Relaxed structures: Mo3Zn

One point defect at a time was put into Mo3Zn: Mo vacancy; O interstitial; H interstitial. The perfect cell has 32 atoms. Its lattice was held, and the atoms relaxed.

A neutral Mo vacancy in Mo3Zn (Pm-3n), 32-atom cell, relaxed in r2SCAN:
{"group": "I-4m2", "cell": {"a": 9.859, "c": 9.859}, "sites": [["Mo", "2a", 0, 0, 0], ["Mo", "2b", 0, 0, 0.5], ["Mo", "2c", 0, 0.5, 0.25], ["Mo", "4e", 0, 0, 0.2483], ["Mo", "4f", 0, 0.5, 0.507], ["Mo", "16j", 0.1238, 0.2471, 0.6221], ["Mo", "16j", 0.1246, 0.2488, 0.1234], ["Zn", "8i", 0, 0.2513, 0.3733], ["Zn", "8i", 0, 0.2524, 0.8718]]}

A neutral Mo vacancy in Mo3Zn (Pm-3n), 32-atom cell, relaxed in PBEsol:
{"group": "I-4m2", "cell": {"a": 9.802, "c": 9.802}, "sites": [["Mo", "2a", 0, 0, 0], ["Mo", "2b", 0, 0, 0.5], ["Mo", "2c", 0, 0.5, 0.25], ["Mo", "4e", 0, 0, 0.2483], ["Mo", "4f", 0, 0.5, 0.5074], ["Mo", "16j", 0.1239, 0.2472, 0.6222], ["Mo", "16j", 0.1247, 0.2488, 0.1233], ["Zn", "8i", 0, 0.2515, 0.3733], ["Zn", "8i", 0, 0.2527, 0.8716]]}

A neutral O interstitial in Mo3Zn (Pm-3n), 32-atom cell, relaxed in r2SCAN:
{"group": "R3", "cell": {"a": 13.943, "c": 8.538}, "sites": [["Mo", "9b", 0.0001, 0.1268, 0.2489], ["Mo", "9b", 0.0003, 0.6269, 0.2494], ["Mo", "9b", 0.0409, 0.3334, 0.0823], ["Mo", "9b", 0.0421, 0.8342, 0.0813], ["Mo", "9b", 0.0437, 0.213, 0.5829], ["Mo", "9b", 0.1395, 0.1394, 0.7492], ["Mo", "9b", 0.1645, 0.454, 0.5814], ["Mo", "9b", 0.1671, 0.7088, 0.0827], ["O", "3a", 0, 0, 0.7438], ["Zn", "3a", 0, 0, 0.0108], ["Zn", "3a", 0, 0, 0.4857], ["Zn", "9b", 0.0026, 0.5011, 0.9967], ["Zn", "9b", 0.1677, 0.3359, 0.8345]]}

A neutral O interstitial in Mo3Zn (Pm-3n), 32-atom cell, relaxed in PBEsol:
{"group": "R3", "cell": {"a": 13.862, "c": 8.488}, "sites": [["Mo", "9b", 0, 0.1269, 0.2489], ["Mo", "9b", 0.0002, 0.627, 0.2492], ["Mo", "9b", 0.041, 0.3334, 0.0822], ["Mo", "9b", 0.0423, 0.834, 0.0816], ["Mo", "9b", 0.0435, 0.2125, 0.5828], ["Mo", "9b", 0.1395, 0.1394, 0.7491], ["Mo", "9b", 0.1646, 0.4544, 0.5815], ["Mo", "9b", 0.1671, 0.709, 0.0825], ["O", "3a", 0, 0, 0.7448], ["Zn", "3a", 0, 0, 0.0111], ["Zn", "3a", 0, 0, 0.4854], ["Zn", "9b", 0.0027, 0.501, 0.997], ["Zn", "9b", 0.1677, 0.336, 0.8341]]}

A neutral H interstitial in Mo3Zn (Pm-3n), 32-atom cell, relaxed in r2SCAN:
{"group": "R3", "cell": {"a": 13.943, "c": 8.538}, "sites": [["H", "3a", 0, 0, 0.7231], ["Mo", "9b", 0, 0.1259, 0.249], ["Mo", "9b", 0.0002, 0.6252, 0.2498], ["Mo", "9b", 0.0005, 0.8712, 0.7505], ["Mo", "9b", 0.0418, 0.8336, 0.0828], ["Mo", "9b", 0.0419, 0.3334, 0.0832], ["Mo", "9b", 0.0423, 0.2098, 0.582], ["Mo", "9b", 0.166, 0.4574, 0.5835], ["Mo", "9b", 0.1669, 0.7084, 0.0832], ["Zn", "3a", 0, 0, 0.0022], ["Zn", "3a", 0, 0, 0.4929], ["Zn", "9b", 0.0003, 0.5002, 0.9992], ["Zn", "9b", 0.167, 0.334, 0.8336]]}

A neutral H interstitial in Mo3Zn (Pm-3n), 32-atom cell, relaxed in PBEsol:
{"group": "R3", "cell": {"a": 13.862, "c": 8.488}, "sites": [["H", "3a", 0, 0, 0.721], ["Mo", "9b", 0.0001, 0.6253, 0.2498], ["Mo", "9b", 0.0005, 0.8709, 0.7507], ["Mo", "9b", 0.0418, 0.8336, 0.0829], ["Mo", "9b", 0.0418, 0.3334, 0.0833], ["Mo", "9b", 0.0423, 0.2097, 0.5821], ["Mo", "9b", 0.1258, 0.0001, 0.249], ["Mo", "9b", 0.166, 0.4574, 0.5836], ["Mo", "9b", 0.1669, 0.7085, 0.0832], ["Zn", "3a", 0, 0, 0.0016], ["Zn", "3a", 0, 0, 0.4929], ["Zn", "9b", 0.0004, 0.5002, 0.9994], ["Zn", "9b", 0.167, 0.3341, 0.8336]]}
